Relaxed structures: NbMo3S4Se4

The amount of Sb in NbMo3S4Se4 was varied, by putting it in place of one Se atom (site 1 of 4) in cells of 24 and 12 atoms. In each cell the atoms and the lattice relaxed.

Sb substituting for Se (site 1 of 4) in NbMo3S4Se4 (Pm), 12.5% Sb, relaxed in r2SCAN+D3(BJ) (VASP):
24
Lattice="5.6752 3.2312 -0.0451 -5.6752 3.2312 0.0451 -0.1024 -3.2312 12.9652" pbc="T T T"
Se 0.881 3.227 1.633
Se -4.794 3.236 1.678
S -1.93 1.616 1.795
S -1.937 4.847 1.783
Mo -1.018 -0.003 3.323
Mo -3.783 1.616 3.327
Mo 1.895 1.616 3.288
Mo -1.018 3.234 3.323
S 3.752 1.616 4.813
S -1.924 1.616 4.856
Se 0.924 -0.002 4.962
Se 0.924 3.233 4.962
Se -1.048 -0.014 7.926
Se -1.048 3.245 7.926
S 1.828 1.616 8.02
S -3.85 1.616 8.141
Nb 0.884 0.064 9.594
Mo 3.665 1.616 9.578
Nb 0.884 3.167 9.594
Mo -1.955 1.616 9.653
S -1.022 0.003 11.137
S 4.653 -0.003 11.092
Se 1.89 -1.616 11.396
Sb 1.918 1.616 11.787

Sb substituting for Se (site 1 of 4) in NbMo3S4Se4 (Pm), 12.5% Sb, relaxed in rev-vdW-DF2 (VASP):
24
Lattice="5.6629 3.2272 -0.0526 -5.6629 3.2272 0.0526 -0.119 -3.2272 13.0124" pbc="T T T"
Se 0.87 3.221 1.625
Se -4.793 3.233 1.677
S -1.932 1.614 1.798
S -1.94 4.841 1.785
Mo -1.02 -0.004 3.341
Mo -3.781 1.614 3.347
Mo 1.885 1.614 3.301
Mo -1.02 3.231 3.341
S 3.741 1.614 4.841
S -1.923 1.614 4.89
Se 0.92 -0.002 4.999
Se 0.92 3.23 4.999
Se -1.059 -0.012 7.935
Se -1.059 3.24 7.935
S 1.811 1.614 8.027
S -3.858 1.614 8.153
Nb 0.871 0.058 9.624
Mo 3.648 1.614 9.601
Nb 0.871 3.17 9.624
Mo -1.97 1.614 9.687
S 4.632 -0.005 11.135
S -1.031 0.005 11.187
Se 1.879 -1.614 11.448
Sb 1.906 1.614 11.849

Sb substituting for Se (site 1 of 4) in NbMo3S4Se4 (Pm), 25% Sb, relaxed in r2SCAN+D3(BJ) (VASP):
12
Lattice="0 -3.2066 0 5.6743 0 -0.0641 -0.141 0 13.2865" pbc="T T T"
Se 0.835 0 1.756
S 3.699 -1.603 1.862
Mo 1.857 -1.603 3.41
Mo 4.623 0 3.396
S 3.718 -1.603 4.938
Se 0.892 0 5.096
Se 4.62 0 8.021
S 1.81 -1.603 8.183
Mo 3.649 -1.603 9.723
Nb 0.881 0 9.749
S 4.66 0 11.231
Sb 1.955 -1.603 11.971

Sb substituting for Se (site 1 of 4) in NbMo3S4Se4 (Pm), 25% Sb, relaxed in rev-vdW-DF2 (VASP):
12
Lattice="0 -3.2086 0 5.6594 0 -0.0727 -0.1605 0 13.3038" pbc="T T T"
Se 0.821 0 1.735
S 3.68 -1.604 1.844
Mo 1.844 -1.604 3.408
Mo 4.604 0 3.392
S 3.704 -1.604 4.949
Se 0.886 0 5.118
Se 4.592 0 8.007
S 1.791 -1.604 8.176
Mo 3.628 -1.604 9.734
Nb 0.867 0 9.76
S 4.64 0 11.259
Sb 1.936 -1.604 12.005
